Relaxed structures: MoSe2

In strained MoSe2, one Se atom in 24 (site 1 of 2) was replaced by P or As. All runs used one cell of 36 atoms, in which the atoms and the lattice normal to the strained plane relaxed.

MoSe2 (R3m), under -0.75% of biaxial strain in the (0001) plane, relaxed in PBE+D3(BJ):
{"group": "R3m", "cell": {"a": 3.259, "c": 19.077}, "sites": [["Mo", "3a", 0, 0, 0.3332], ["Se", "3a", 0, 0, 0.5785], ["Se", "3a", 0, 0, 0.7546]]}

MoSe2 (R3m), under -0.75% of biaxial strain in the (0001) plane, relaxed in r2SCAN+D3(BJ)-ATM:
{"group": "R3m", "cell": {"a": 3.259, "c": 19.893}, "sites": [["Mo", "3a", 0, 0, 0.3332], ["Se", "3a", 0, 0, 0.5825], ["Se", "3a", 0, 0, 0.7506]]}

P substituting for Se (site 1 of 2) in MoSe2 (R3m), under -0.75% of biaxial strain in the (0001) plane, 1 in 24, relaxed in PBE+D3(BJ):
36
Lattice="4.8887 4.7054 6.2339 -4.8887 4.7054 6.2339 -4.8887 -6.5845 6.2315" pbc="T T T"
Se -3.255 0.007 4.566
Se 0 -0.013 4.553
Se -1.629 2.817 4.572
Se 1.629 2.817 4.572
Mo -4.889 -4.693 6.242
Mo -3.257 -1.877 6.235
Mo -1.621 0.935 6.241
Mo 1.621 0.935 6.241
Mo -4.889 0.967 6.243
Mo -3.28 3.753 6.246
Mo 0 3.758 6.246
Mo 3.28 3.753 6.246
P -4.889 2.824 7.79
Se -4.889 -2.81 7.909
Se -1.634 -2.821 7.91
Se -3.266 0.015 7.91
Se 0 -0.005 7.917
Se -1.644 2.818 7.913
Se 1.644 2.818 7.913
Se -3.268 5.636 7.912
Se 0 5.643 7.91
Se 3.268 5.636 7.912
Se -8.152 -0.936 10.802
Se -4.889 -0.942 10.804
Se -1.626 -0.936 10.802
Se -6.509 1.89 10.789
Se -3.269 1.89 10.789
Se 0 1.89 10.797
Se -1.634 4.713 10.8
Se 0 7.532 10.778
Mo -6.52 0.005 12.471
Mo -3.257 0.005 12.471
Mo -4.889 2.824 12.473
Mo -1.632 2.829 12.469
Se -3.254 1.885 14.143
Se -1.623 4.72 14.144

P substituting for Se (site 1 of 2) in MoSe2 (R3m), under -0.75% of biaxial strain in the (0001) plane, 1 in 24, relaxed in r2SCAN+D3(BJ)-ATM:
36
Lattice="4.8887 4.7022 6.521 -4.8887 4.7022 6.521 -4.8887 -6.5877 6.5242" pbc="T T T"
Se -3.252 0.002 4.861
Se 0 -0.013 4.855
Se -1.627 2.812 4.866
Se 1.627 2.812 4.866
Mo -4.889 -4.694 6.535
Mo -3.256 -1.88 6.526
Mo -1.621 0.931 6.531
Mo 1.621 0.931 6.531
Mo -4.889 0.963 6.526
Mo -3.278 3.751 6.53
Mo 0 3.755 6.533
Mo 3.278 3.751 6.53
P -4.889 2.819 8.04
Se -4.889 -2.811 8.197
Se -1.633 -2.822 8.198
Se -3.264 0.01 8.194
Se 0 -0.009 8.203
Se -1.642 2.814 8.197
Se 1.642 2.814 8.197
Se -3.268 5.636 8.195
Se 0 5.639 8.194
Se 3.268 5.636 8.195
Se -8.153 -0.939 11.388
Se -4.889 -0.95 11.391
Se -1.624 -0.939 11.388
Se -6.513 1.879 11.38
Se -3.265 1.879 11.38
Se 0 1.883 11.383
Se -1.637 4.705 11.382
Se 0 7.526 11.351
Mo -1.632 2.822 13.047
Mo -6.52 -0.002 13.052
Mo -3.257 -0.002 13.052
Mo -4.889 2.817 13.051
Se -3.255 1.88 14.719
Se -1.625 4.712 14.715

As substituting for Se (site 1 of 2) in MoSe2 (R3m), under -0.75% of biaxial strain in the (0001) plane, 1 in 24, relaxed in PBE+D3(BJ):
36
Lattice="4.8887 4.7048 6.2419 -4.8887 4.7048 6.2419 -4.8887 -6.5851 6.2406" pbc="T T T"
Se -3.254 0.003 4.568
Se 0 -0.009 4.56
Se -1.628 2.817 4.572
Se 1.628 2.817 4.572
Mo -4.889 -4.694 6.246
Mo -3.256 -1.879 6.239
Mo -4.889 0.946 6.246
Mo -1.622 0.935 6.245
Mo 1.622 0.935 6.245
Mo -3.263 3.762 6.248
Mo 0 3.759 6.245
Mo 3.263 3.762 6.248
Se -4.889 -2.811 7.913
Se -1.632 -2.821 7.914
Se -3.262 0.008 7.914
Se 0 -0.005 7.919
Se -1.637 2.818 7.916
Se 1.637 2.818 7.916
Se -3.264 5.641 7.916
Se 0 5.643 7.912
Se 3.264 5.641 7.916
As -4.889 2.822 7.951
Se -8.151 -0.935 10.813
Se -4.889 -0.942 10.813
Se -1.627 -0.935 10.813
Se -6.511 1.887 10.803
Se -3.266 1.887 10.803
Se 0 1.887 10.809
Se -1.634 4.708 10.81
Se 0 7.53 10.82
Mo -6.519 0.004 12.483
Mo -3.259 0.004 12.483
Mo -4.889 2.823 12.484
Mo -1.633 2.826 12.481
Se -3.257 1.883 14.156
Se -1.627 4.713 14.156

As substituting for Se (site 1 of 2) in MoSe2 (R3m), under -0.75% of biaxial strain in the (0001) plane, 1 in 24, relaxed in r2SCAN+D3(BJ)-ATM:
36
Lattice="4.8887 4.7005 6.5331 -4.8887 4.7005 6.5331 -4.8887 -6.5894 6.5393" pbc="T T T"
Se -3.252 -0.001 4.869
Se 0 -0.01 4.866
Se -1.628 2.812 4.871
Se 1.628 2.812 4.871
Mo -4.889 -4.698 6.544
Mo -3.256 -1.883 6.534
Mo -4.889 0.945 6.536
Mo -1.622 0.93 6.539
Mo 1.622 0.93 6.539
Mo -3.266 3.758 6.537
Mo 0 3.753 6.537
Mo 3.266 3.758 6.537
Se -4.889 -2.816 8.205
Se -1.632 -2.825 8.206
Se -3.261 0.004 8.204
Se 0 -0.011 8.209
As -4.889 2.817 8.224
Se -1.638 2.814 8.203
Se 1.638 2.814 8.203
Se -3.264 5.638 8.202
Se 0 5.638 8.199
Se 3.264 5.638 8.202
Se -4.889 -0.951 11.409
Se -8.152 -0.942 11.407
Se -1.625 -0.942 11.407
Se -6.515 1.875 11.401
Se -3.263 1.875 11.401
Se 0 1.877 11.404
Se -1.636 4.7 11.402
Se 0 7.522 11.402
Mo -6.519 -0.005 13.073
Mo -3.259 -0.005 13.073
Mo -4.889 2.814 13.069
Mo -1.632 2.817 13.068
Se -3.257 1.876 14.739
Se -1.627 4.704 14.737
